Relaxed structures: InSb

A uniaxial stress strained InSb along [111]. Positive strain is tensile. The atoms and the rest of the lattice relaxed, so that the only stress is the imposed one.

InSb (F-43m), -1.6% uniaxial strain along [111], relaxed in PBEsol (ABINIT):
{"group": "R3m", "cell": {"a": 4.631, "c": 11.117}, "sites": [["In", "3a", 0, 0, 0.9988], ["Sb", "3a", 0, 0, 0.2512]]}

InSb (F-43m), -0.8% uniaxial strain along [111], relaxed in PBEsol (ABINIT):
{"group": "R3m", "cell": {"a": 4.622, "c": 11.208}, "sites": [["In", "3a", 0, 0, 0.9994], ["Sb", "3a", 0, 0, 0.2506]]}

InSb (F-43m), +0.8% uniaxial strain along [111], relaxed in PBEsol (ABINIT):
{"group": "R3m", "cell": {"a": 4.603, "c": 11.388}, "sites": [["In", "3a", 0, 0, 0.0006], ["Sb", "3a", 0, 0, 0.2494]]}

InSb (F-43m), +1.6% uniaxial strain along [111], relaxed in PBEsol (ABINIT):
{"group": "R3m", "cell": {"a": 4.595, "c": 11.479}, "sites": [["In", "3a", 0, 0, 0.9989], ["Sb", "3a", 0, 0, 0.7511]]}

InSb (F-43m), +1.6% uniaxial strain along [111], other dimensions held, relaxed in PBEsol (ABINIT):
{"group": "R3m", "cell": {"a": 4.612, "c": 11.479}, "sites": [["In", "3a", 0, 0, 0.9991], ["Sb", "3a", 0, 0, 0.7509]]}
